Relaxed structures: GaS

One point defect at a time was put into GaS: Ga-on-S antisite; S-on-Ga antisite. The perfect cell has 32 atoms. Its lattice was held, and the atoms relaxed.

A neutral Ga-on-S antisite in GaS (P63/mmc), 32-atom cell, spin-polarized, relaxed in PBE+D3(BJ):
{"group": "P3m1", "cell": {"a": 7.181, "c": 15.447}, "sites": [["Ga", "1a", 0, 0, 0.1698], ["Ga", "1a", 0, 0, 0.328], ["Ga", "1a", 0, 0, 0.9102], ["Ga", "1c", "2/3", "1/3", 0.6734], ["Ga", "1c", "2/3", "1/3", 0.8324], ["Ga", "3d", 0.0006, 0.5003, 0.1664], ["Ga", "3d", 0.0011, 0.5005, 0.3255], ["Ga", "3d", 0.1694, 0.3388, 0.6734], ["Ga", "3d", 0.1727, 0.3455, 0.8329], ["S", "1a", 0, 0, 0.6063], ["S", "1c", "2/3", "1/3", 0.0969], ["S", "1c", "2/3", "1/3", 0.395], ["S", "3d", 0.1646, 0.3293, 0.0958], ["S", "3d", 0.1672, 0.3344, 0.3968], ["S", "3d", 0.5007, 0.0014, 0.9041], ["S", "3d", 0.5011, 0.0023, 0.6011]]}

A neutral S-on-Ga antisite in GaS (P63/mmc), 32-atom cell, spin-polarized, relaxed in PBE+D3(BJ):
32
Lattice="7.1813 0 0 -3.5906 6.2191 0 0 0 15.4467" pbc="T T T"
S 1.754 1.15 1.516
S 5.332 1.158 1.546
S -0.053 4.421 1.513
S 3.542 4.2 1.579
Ga -0.048 2.32 2.367
Ga 3.53 2.139 2.722
Ga -1.906 5.326 2.668
Ga 1.804 5.313 2.679
S 0.345 2.161 4.618
Ga -1.855 5.196 5.108
Ga 1.812 5.233 5.114
Ga 3.572 1.978 5.166
S -0.003 3.848 5.796
S 3.556 4.102 6.175
S 5.278 0.923 6.336
S 2.316 0.631 6.549
S -0.033 2.057 9.297
S 3.553 2.07 9.337
S -1.845 5.146 9.342
S 1.748 5.16 9.31
Ga 1.752 1.018 10.395
Ga 5.355 1.019 10.389
Ga -0.037 4.119 10.407
Ga 3.534 4.133 10.424
Ga 1.752 1.031 12.842
Ga 5.347 1.03 12.839
Ga -0.04 4.142 12.852
Ga 3.537 4.145 12.861
S -0.042 2.068 13.937
S 3.55 2.064 13.93
S -1.84 5.179 13.934
S 1.748 5.185 13.948
